Relaxed structures: MgZn3S3Te

In MgZn3S3Te, one Te atom in 4 was replaced by P, Sb or I. All runs used one cell of 32 atoms, in which the atoms and the lattice relaxed.

P substituting for Te in MgZn3S3Te (P3m1), 1 in 4, spin-polarized, relaxed in PBEsol:
{"group": "P3m1", "cell": {"a": 7.825, "c": 12.981}, "sites": [["Mg", "1b", "1/3", "2/3", 0.0071], ["Mg", "3d", 0.3336, 0.1668, 0.0045], ["P", "1a", 0, 0, 0.5637], ["S", "1b", "1/3", "2/3", 0.3011], ["S", "1b", "1/3", "2/3", 0.8185], ["S", "1c", "2/3", "1/3", 0.0721], ["S", "3d", 0.1662, 0.3324, 0.0699], ["S", "3d", 0.3293, 0.1647, 0.8155], ["S", "3d", 0.3315, 0.1657, 0.3055], ["Te", "3d", 0.5026, 0.0052, 0.5629], ["Zn", "1a", 0, 0, 0.7438], ["Zn", "1b", "1/3", "2/3", 0.4769], ["Zn", "1c", "2/3", "1/3", 0.2522], ["Zn", "3d", 0.1655, 0.3309, 0.2481], ["Zn", "3d", 0.2984, 0.1492, 0.4829], ["Zn", "3d", 0.5007, 0.0013, 0.7656]]}

Sb substituting for Te in MgZn3S3Te (P3m1), 1 in 4, spin-polarized, relaxed in PBEsol:
{"group": "P3m1", "cell": {"a": 7.881, "c": 13.096}, "sites": [["Mg", "1b", "1/3", "2/3", 0.0053], ["Mg", "3d", 0.3335, 0.1668, 0.0075], ["S", "1b", "1/3", "2/3", 0.3031], ["S", "1b", "1/3", "2/3", 0.8174], ["S", "1c", "2/3", "1/3", 0.0697], ["S", "3d", 0.1672, 0.3343, 0.0699], ["S", "3d", 0.3342, 0.1671, 0.2997], ["S", "3d", 0.3344, 0.1672, 0.8203], ["Sb", "1a", 0, 0, 0.5673], ["Te", "3d", 0.5017, 0.0033, 0.5635], ["Zn", "1a", 0, 0, 0.7632], ["Zn", "1b", "1/3", "2/3", 0.4795], ["Zn", "1c", "2/3", "1/3", 0.2466], ["Zn", "3d", 0.1671, 0.3342, 0.2474], ["Zn", "3d", 0.3253, 0.1627, 0.4748], ["Zn", "3d", 0.501, 0.0021, 0.7661]]}

I substituting for Te in MgZn3S3Te (P3m1), 1 in 4, relaxed in PBEsol:
{"group": "P3m1", "cell": {"a": 7.983, "c": 13.024}, "sites": [["I", "1a", 0, 0, 0.5629], ["Mg", "1b", "1/3", "2/3", 0.0079], ["Mg", "3d", 0.3337, 0.1668, 0.0075], ["S", "1b", "1/3", "2/3", 0.2972], ["S", "1b", "1/3", "2/3", 0.8182], ["S", "1c", "2/3", "1/3", 0.0684], ["S", "3d", 0.1664, 0.3328, 0.0676], ["S", "3d", 0.3321, 0.166, 0.2988], ["S", "3d", 0.3356, 0.1678, 0.8175], ["Te", "3d", 0.0047, 0.5024, 0.5638], ["Zn", "1a", 0, 0, 0.7912], ["Zn", "1b", "1/3", "2/3", 0.4725], ["Zn", "1c", "2/3", "1/3", 0.2474], ["Zn", "3d", 0.0012, 0.5006, 0.7693], ["Zn", "3d", 0.1671, 0.3342, 0.2468], ["Zn", "3d", 0.3536, 0.1768, 0.4733]]}
